Computed properties of MgHfZrIn (Pmmm)

This crystal was modelled from MgZr2In (P4/mmm) by making a 2 + 2 superlattice of Zr and Hf (110) planes.

We optimised the atoms and lattice with plane-wave r2SCAN in our DFT code, keeping the symmetry. For comparison we relaxed it with the hybrid HSE06 (our DFT code) and PBEsol (our DFT code).

Computing times, on virtual CPUs of a shared AMD EPYC server
Method | k-points | One run
r2SCAN (our DFT code) | 7×5×3 | 2.2 min on 1 CPU
r2SCAN (VASP) | 7×5×3 | not given
PBEsol (our DFT code) | 7×5×3 | 86 s on 1 CPU
MVS (VASP) | 7×5×3 | not given
r2SCAN+SOC (our DFT code) | 7×5×3 | 2.7 min on 4 CPUs
HSE06 (our DFT code) | 7×5×3 | 1.7 min on 12 CPUs
HISS (our DFT code) | 7×5×3 | 98 s on 12 CPUs
One run is the wall time to compute the 16-atom cell from scratch, at fixed geometry with those k-points, plus any analysis of its bands, orbitals and charges, which differs between methods.

HSE06 tends to make a metal's bands too wide and its moments too large, so a GGA is often nearer to measurement. The density of states is a broadened average over interpolated bands, and can be 20% or more from the value at the Fermi level itself. The k-mesh alone can make changes of about 3% in the density of states, so its trend here is hardly resolved.

The crystal is orthorhombic (Pmmm). Its primitive cell in extended XYZ format, in Å:
16
Lattice="4.4754 0 0 0 6.2111 0 0 0 12.3867" pbc="T T T"
Mg 0 0 0.029
Mg 0 0 6.165
Mg 0 3.106 3.097
Mg 0 3.106 9.29
Hf 2.238 1.555 1.564
Hf 2.238 4.656 4.63
Hf 2.238 4.656 1.564
Hf 2.238 1.555 4.63
Zr 2.238 1.55 7.726
Zr 2.238 4.661 10.854
Zr 2.238 4.661 7.726
Zr 2.238 1.55 10.854
In 0 3.106 0.032
In 0 3.106 6.161
In 0 0 3.097
In 0 0 9.29

At 0 K, the machine-learned potential PET-OMAD-S finds no imaginary vibration in a supercell of 64 atoms.

Formation energy (eV/atom): r2SCAN gives −0.175, HSE06 gives −0.144, PBEsol gives −0.153
Volume per atom (Å³): r2SCAN gives 21.52, HSE06 gives 21.59, PBEsol gives 20.89
Density of states within 0.4 eV of E_F (states/eV per atom): r2SCAN gives 0.76, HSE06 gives 0.65, PBEsol gives 0.81

It has no band gap in r2SCAN, and the states at the Fermi level are mainly Hf d and Zr d. It has none in HSE06 or HISS either.